Relaxed structures: Ti3Ni4

In Ti3Ni4, every Ti atom was replaced by Al, Zr, Hf or Ta. Each began in the structure of Ti3Ni4, and the atoms and the lattice relaxed within its symmetry.

Ti3Ni4 (I4/mmm), relaxed in BEEF-vdW (VASP):
{"group": "I4/mmm", "cell": {"a": 3.097, "c": 19.397}, "sites": [["Ni", "4e", 0, 0, 0.1398], ["Ni", "4e", 0, 0, 0.4329], ["Ti", "2a", 0, 0, 0], ["Ti", "4e", 0, 0, 0.2972]]}

Ti3Ni4 (I4/mmm), relaxed in r2SCAN+rVV10 (our DFT code):
{"group": "I4/mmm", "cell": {"a": 3.066, "c": 19.064}, "sites": [["Ni", "4e", 0, 0, 0.1398], ["Ni", "4e", 0, 0, 0.4328], ["Ti", "2a", 0, 0, 0], ["Ti", "4e", 0, 0, 0.2992]]}

Al3Ni4 (I4/mmm), unstable to distortion according to a learned potential, relaxed in BEEF-vdW (VASP):
{"group": "I4/mmm", "cell": {"a": 3.022, "c": 18.955}, "sites": [["Al", "2a", 0, 0, 0], ["Al", "4e", 0, 0, 0.2957], ["Ni", "4e", 0, 0, 0.1461], ["Ni", "4e", 0, 0, 0.431]]}

Al3Ni4 (I4/mmm), unstable to distortion according to a learned potential, relaxed in r2SCAN+rVV10 (our DFT code):
{"group": "I4/mmm", "cell": {"a": 2.948, "c": 18.967}, "sites": [["Al", "2a", 0, 0, 0], ["Al", "4e", 0, 0, 0.2966], ["Ni", "4e", 0, 0, 0.1447], ["Ni", "4e", 0, 0, 0.431]]}

Al3Ni4 (I4/mmm), unstable to distortion according to a learned potential, relaxed in HSE06 (our DFT code):
{"group": "I4/mmm", "cell": {"a": 2.978, "c": 18.823}, "sites": [["Al", "2a", 0, 0, 0], ["Al", "4e", 0, 0, 0.2978], ["Ni", "4e", 0, 0, 0.1461], ["Ni", "4e", 0, 0, 0.4319]]}

Zr3Ni4 (I4/mmm), relaxed in BEEF-vdW (VASP):
{"group": "I4/mmm", "cell": {"a": 3.307, "c": 20.428}, "sites": [["Ni", "4e", 0, 0, 0.1338], ["Ni", "4e", 0, 0, 0.4335], ["Zr", "2a", 0, 0, 0], ["Zr", "4e", 0, 0, 0.3018]]}

Zr3Ni4 (I4/mmm), relaxed in r2SCAN+rVV10 (our DFT code):
{"group": "I4/mmm", "cell": {"a": 3.265, "c": 20.135}, "sites": [["Ni", "4e", 0, 0, 0.1332], ["Ni", "4e", 0, 0, 0.4332], ["Zr", "2a", 0, 0, 0], ["Zr", "4e", 0, 0, 0.303]]}

Zr3Ni4 (I4/mmm), relaxed in HSE06 (our DFT code):
{"group": "I4/mmm", "cell": {"a": 3.281, "c": 20.154}, "sites": [["Ni", "4e", 0, 0, 0.134], ["Ni", "4e", 0, 0, 0.4341], ["Zr", "2a", 0, 0, 0], ["Zr", "4e", 0, 0, 0.3039]]}

Hf3Ni4 (I4/mmm), relaxed in PBEsol (our DFT code):
{"group": "I4/mmm", "cell": {"a": 3.22, "c": 19.954}, "sites": [["Hf", "2a", 0, 0, 0], ["Hf", "4e", 0, 0, 0.3017], ["Ni", "4e", 0, 0, 0.1341], ["Ni", "4e", 0, 0, 0.4331]]}

Hf3Ni4 (I4/mmm), relaxed in BEEF-vdW (VASP):
{"group": "I4/mmm", "cell": {"a": 3.273, "c": 20.296}, "sites": [["Hf", "2a", 0, 0, 0], ["Hf", "4e", 0, 0, 0.3014], ["Ni", "4e", 0, 0, 0.1345], ["Ni", "4e", 0, 0, 0.4335]]}

Hf3Ni4 (I4/mmm), relaxed in r2SCAN+rVV10 (our DFT code):
{"group": "I4/mmm", "cell": {"a": 3.234, "c": 19.986}, "sites": [["Hf", "2a", 0, 0, 0], ["Hf", "4e", 0, 0, 0.3028], ["Ni", "4e", 0, 0, 0.1345], ["Ni", "4e", 0, 0, 0.4333]]}

Hf3Ni4 (I4/mmm), relaxed in HSE06 (our DFT code):
{"group": "I4/mmm", "cell": {"a": 3.27, "c": 20.122}, "sites": [["Hf", "2a", 0, 0, 0], ["Hf", "4e", 0, 0, 0.3054], ["Ni", "4e", 0, 0, 0.1356], ["Ni", "4e", 0, 0, 0.4345]]}

Ta3Ni4 (I4/mmm), relaxed in BEEF-vdW (VASP):
{"group": "I4/mmm", "cell": {"a": 3.174, "c": 19.626}, "sites": [["Ni", "4e", 0, 0, 0.1357], ["Ni", "4e", 0, 0, 0.4327], ["Ta", "2a", 0, 0, 0], ["Ta", "4e", 0, 0, 0.2969]]}

Ta3Ni4 (I4/mmm), relaxed in r2SCAN+rVV10 (our DFT code):
{"group": "I4/mmm", "cell": {"a": 3.133, "c": 19.335}, "sites": [["Ni", "4e", 0, 0, 0.1353], ["Ni", "4e", 0, 0, 0.4328], ["Ta", "2a", 0, 0, 0], ["Ta", "4e", 0, 0, 0.2977]]}

Ta3Ni4 (I4/mmm), relaxed in HSE06 (our DFT code):
{"group": "I4/mmm", "cell": {"a": 3.143, "c": 19.336}, "sites": [["Ni", "4e", 0, 0, 0.1353], ["Ni", "4e", 0, 0, 0.4333], ["Ta", "2a", 0, 0, 0], ["Ta", "4e", 0, 0, 0.2979]]}

Hf3Ni4 (I4/mmm), held on the lattice of Ti3Ni4, relaxed in r2SCAN (our DFT code):
{"group": "I4/mmm", "cell": {"a": 3.078, "c": 19.107}, "sites": [["Hf", "2a", 0, 0, 0], ["Hf", "4e", 0, 0, 0.2995], ["Ni", "4e", 0, 0, 0.1338], ["Ni", "4e", 0, 0, 0.4317]]}

Hf3Ni4 (I4/mmm), held on the lattice of Ti3Ni4, relaxed in PBEsol (our DFT code):
{"group": "I4/mmm", "cell": {"a": 3.053, "c": 19.033}, "sites": [["Hf", "2a", 0, 0, 0], ["Hf", "4e", 0, 0, 0.2989], ["Ni", "4e", 0, 0, 0.1338], ["Ni", "4e", 0, 0, 0.4315]]}

Hf3Ni4 (I4/mmm), held on the lattice of Ti3Ni4, relaxed in BEEF-vdW (VASP):
{"group": "I4/mmm", "cell": {"a": 3.097, "c": 19.395}, "sites": [["Hf", "2a", 0, 0, 0], ["Hf", "4e", 0, 0, 0.2991], ["Ni", "4e", 0, 0, 0.1335], ["Ni", "4e", 0, 0, 0.4317]]}

Hf3Ni4 (I4/mmm), held on the lattice of Ti3Ni4, relaxed in r2SCAN+rVV10 (our DFT code):
{"group": "I4/mmm", "cell": {"a": 3.067, "c": 19.059}, "sites": [["Hf", "2a", 0, 0, 0], ["Hf", "4e", 0, 0, 0.2993], ["Ni", "4e", 0, 0, 0.1338], ["Ni", "4e", 0, 0, 0.4316]]}

Hf3Ni4 (I4/mmm), held on the lattice of Ti3Ni4, relaxed in HSE06 (our DFT code):
{"group": "I4/mmm", "cell": {"a": 3.081, "c": 19.097}, "sites": [["Hf", "2a", 0, 0, 0], ["Hf", "4e", 0, 0, 0.3006], ["Ni", "4e", 0, 0, 0.1337], ["Ni", "4e", 0, 0, 0.4322]]}
